Relaxed structures: Ti3Ta4NbC4

In Ti3Ta4NbC4, one Nb atom in 4 was replaced by Zr, Hf or W. All runs used one cell of 48 atoms, in which the atoms and the lattice relaxed.

Ti3Ta4NbC4 (P3m1), relaxed in PBEsol:
{"group": "P3m1", "cell": {"a": 3.072, "c": 19.6}, "sites": [["C", "1a", 0, 0, 0.0017], ["C", "1a", 0, 0, 0.2473], ["C", "1a", 0, 0, 0.501], ["C", "1a", 0, 0, 0.7492], ["Nb", "1b", "1/3", "2/3", 0.437], ["Ta", "1b", "1/3", "2/3", 0.938], ["Ta", "1c", "2/3", "1/3", 0.3106], ["Ta", "1c", "2/3", "1/3", 0.5646], ["Ta", "1c", "2/3", "1/3", 0.8127], ["Ti", "1b", "1/3", "2/3", 0.1877], ["Ti", "1b", "1/3", "2/3", 0.6889], ["Ti", "1c", "2/3", "1/3", 0.0612]]}

Zr substituting for Nb in Ti3Ta4NbC4 (P3m1), 1 in 4, relaxed in r2SCAN:
{"group": "P3m1", "cell": {"a": 6.195, "c": 19.775}, "sites": [["C", "1b", "1/3", "2/3", 0.2498], ["C", "1b", "1/3", "2/3", 0.4979], ["C", "1b", "1/3", "2/3", 0.7538], ["C", "1b", "1/3", "2/3", 0.9993], ["C", "3d", 0.3333, 0.1666, 0.9994], ["C", "3d", 0.3334, 0.1667, 0.2499], ["C", "3d", 0.3337, 0.1669, 0.7531], ["C", "3d", 0.3384, 0.1692, 0.497], ["Nb", "3d", 0.001, 0.5005, 0.562], ["Ta", "1a", 0, 0, 0.0626], ["Ta", "1c", "2/3", "1/3", 0.1868], ["Ta", "1c", "2/3", "1/3", 0.4334], ["Ta", "1c", "2/3", "1/3", 0.6881], ["Ta", "3d", 0, 0.5, 0.0625], ["Ta", "3d", 0.1665, 0.3329, 0.4348], ["Ta", "3d", 0.1667, 0.3334, 0.187], ["Ta", "3d", 0.1677, 0.3355, 0.6911], ["Ti", "1a", 0, 0, 0.3103], ["Ti", "1a", 0, 0, 0.8129], ["Ti", "1c", "2/3", "1/3", 0.9399], ["Ti", "3d", 0.1664, 0.3328, 0.9399], ["Ti", "3d", 0.5002, 0.0004, 0.3104], ["Ti", "3d", 0.5011, 0.0022, 0.8126], ["Zr", "1a", 0, 0, 0.5663]]}

Zr substituting for Nb in Ti3Ta4NbC4 (P3m1), 1 in 4, relaxed in PBEsol:
{"group": "P3m1", "cell": {"a": 6.154, "c": 19.648}, "sites": [["C", "1b", "1/3", "2/3", 0.2502], ["C", "1b", "1/3", "2/3", 0.498], ["C", "1b", "1/3", "2/3", 0.7544], ["C", "1b", "1/3", "2/3", 0.9986], ["C", "3d", 0.3333, 0.1666, 0.9987], ["C", "3d", 0.3334, 0.1667, 0.2503], ["C", "3d", 0.3338, 0.1669, 0.7535], ["C", "3d", 0.338, 0.169, 0.4973], ["Nb", "3d", 0.0008, 0.5004, 0.5619], ["Ta", "1a", 0, 0, 0.0622], ["Ta", "1c", "2/3", "1/3", 0.187], ["Ta", "1c", "2/3", "1/3", 0.4336], ["Ta", "1c", "2/3", "1/3", 0.6885], ["Ta", "3d", 0.0001, 0.5, 0.062], ["Ta", "3d", 0.1664, 0.3327, 0.4348], ["Ta", "3d", 0.1667, 0.3334, 0.1871], ["Ta", "3d", 0.168, 0.336, 0.6912], ["Ti", "1a", 0, 0, 0.3103], ["Ti", "1a", 0, 0, 0.813], ["Ti", "1c", "2/3", "1/3", 0.9395], ["Ti", "3d", 0.1665, 0.3329, 0.9395], ["Ti", "3d", 0.5002, 0.0003, 0.3104], ["Ti", "3d", 0.501, 0.002, 0.8128], ["Zr", "1a", 0, 0, 0.5662]]}

Hf substituting for Nb in Ti3Ta4NbC4 (P3m1), 1 in 4, relaxed in r2SCAN:
{"group": "P3m1", "cell": {"a": 6.192, "c": 19.761}, "sites": [["C", "1b", "1/3", "2/3", 0.25], ["C", "1b", "1/3", "2/3", 0.4981], ["C", "1b", "1/3", "2/3", 0.7533], ["C", "1b", "1/3", "2/3", 0.9992], ["C", "3d", 0.3333, 0.1666, 0.9993], ["C", "3d", 0.3334, 0.1667, 0.25], ["C", "3d", 0.3337, 0.1668, 0.7528], ["C", "3d", 0.3369, 0.1685, 0.4976], ["Hf", "1a", 0, 0, 0.5657], ["Nb", "3d", 0.0011, 0.5005, 0.5623], ["Ta", "1a", 0, 0, 0.0626], ["Ta", "1c", "2/3", "1/3", 0.1869], ["Ta", "1c", "2/3", "1/3", 0.434], ["Ta", "1c", "2/3", "1/3", 0.6883], ["Ta", "3d", 0, 0.5, 0.0625], ["Ta", "3d", 0.1664, 0.3329, 0.4349], ["Ta", "3d", 0.1667, 0.3334, 0.187], ["Ta", "3d", 0.1673, 0.3345, 0.6905], ["Ti", "1a", 0, 0, 0.3104], ["Ti", "1a", 0, 0, 0.8127], ["Ti", "1c", "2/3", "1/3", 0.9398], ["Ti", "3d", 0.1665, 0.3329, 0.9398], ["Ti", "3d", 0.5003, 0.0006, 0.3107], ["Ti", "3d", 0.5007, 0.0015, 0.8123]]}

Hf substituting for Nb in Ti3Ta4NbC4 (P3m1), 1 in 4, relaxed in PBEsol:
{"group": "P3m1", "cell": {"a": 6.151, "c": 19.637}, "sites": [["C", "1b", "1/3", "2/3", 0.2504], ["C", "1b", "1/3", "2/3", 0.4982], ["C", "1b", "1/3", "2/3", 0.7539], ["C", "1b", "1/3", "2/3", 0.9986], ["C", "3d", 0.3333, 0.1666, 0.9987], ["C", "3d", 0.3334, 0.1667, 0.2504], ["C", "3d", 0.3337, 0.1668, 0.7533], ["C", "3d", 0.3367, 0.1684, 0.4978], ["Hf", "1a", 0, 0, 0.5658], ["Nb", "3d", 0.0009, 0.5005, 0.5621], ["Ta", "1a", 0, 0, 0.0621], ["Ta", "1c", "2/3", "1/3", 0.1871], ["Ta", "1c", "2/3", "1/3", 0.4341], ["Ta", "1c", "2/3", "1/3", 0.6886], ["Ta", "3d", 0, 0.5, 0.062], ["Ta", "3d", 0.1664, 0.3327, 0.4349], ["Ta", "3d", 0.1667, 0.3334, 0.1872], ["Ta", "3d", 0.1675, 0.335, 0.6907], ["Ti", "1a", 0, 0, 0.3104], ["Ti", "1a", 0, 0, 0.8128], ["Ti", "1c", "2/3", "1/3", 0.9394], ["Ti", "3d", 0.1665, 0.333, 0.9394], ["Ti", "3d", 0.5002, 0.0004, 0.3106], ["Ti", "3d", 0.5007, 0.0013, 0.8126]]}

W substituting for Nb in Ti3Ta4NbC4 (P3m1), 1 in 4, relaxed in r2SCAN:
{"group": "P3m1", "cell": {"a": 6.174, "c": 19.683}, "sites": [["C", "1b", "1/3", "2/3", 0.2508], ["C", "1b", "1/3", "2/3", 0.4991], ["C", "1b", "1/3", "2/3", 0.7512], ["C", "1b", "1/3", "2/3", 0.9987], ["C", "3d", 0.3293, 0.1646, 0.5], ["C", "3d", 0.3328, 0.1664, 0.7515], ["C", "3d", 0.3334, 0.1667, 0.9986], ["C", "3d", 0.3334, 0.1667, 0.2508], ["Nb", "3d", 0.5001, 0.0002, 0.5637], ["Ta", "1a", 0, 0, 0.0622], ["Ta", "1c", "2/3", "1/3", 0.1874], ["Ta", "1c", "2/3", "1/3", 0.4369], ["Ta", "1c", "2/3", "1/3", 0.6897], ["Ta", "3d", 0.1662, 0.3324, 0.6878], ["Ta", "3d", 0.1666, 0.3333, 0.1873], ["Ta", "3d", 0.1668, 0.3335, 0.4358], ["Ta", "3d", 0.5, 0, 0.0623], ["Ti", "1a", 0, 0, 0.3118], ["Ti", "1a", 0, 0, 0.8115], ["Ti", "1c", "2/3", "1/3", 0.9386], ["Ti", "3d", 0.0002, 0.5001, 0.3118], ["Ti", "3d", 0.0014, 0.5007, 0.8116], ["Ti", "3d", 0.1668, 0.3336, 0.9386], ["W", "1a", 0, 0, 0.5616]]}

W substituting for Nb in Ti3Ta4NbC4 (P3m1), 1 in 4, relaxed in PBEsol:
{"group": "P3m1", "cell": {"a": 6.137, "c": 19.555}, "sites": [["C", "1b", "1/3", "2/3", 0.2512], ["C", "1b", "1/3", "2/3", 0.4993], ["C", "1b", "1/3", "2/3", 0.7517], ["C", "1b", "1/3", "2/3", 0.9981], ["C", "3d", 0.3297, 0.1648, 0.5001], ["C", "3d", 0.3328, 0.1664, 0.752], ["C", "3d", 0.3334, 0.1667, 0.2512], ["C", "3d", 0.3334, 0.1667, 0.9981], ["Nb", "3d", 0.5001, 0.0002, 0.5635], ["Ta", "1a", 0, 0, 0.0618], ["Ta", "1c", "2/3", "1/3", 0.1876], ["Ta", "1c", "2/3", "1/3", 0.4369], ["Ta", "1c", "2/3", "1/3", 0.6898], ["Ta", "3d", 0.1661, 0.3323, 0.688], ["Ta", "3d", 0.1667, 0.3333, 0.1875], ["Ta", "3d", 0.1668, 0.3337, 0.4359], ["Ta", "3d", 0.5, 0, 0.0619], ["Ti", "1a", 0, 0, 0.3118], ["Ti", "1a", 0, 0, 0.8117], ["Ti", "1c", "2/3", "1/3", 0.9383], ["Ti", "3d", 0.0001, 0.5001, 0.3118], ["Ti", "3d", 0.0013, 0.5006, 0.8117], ["Ti", "3d", 0.1668, 0.3335, 0.9383], ["W", "1a", 0, 0, 0.5616]]}
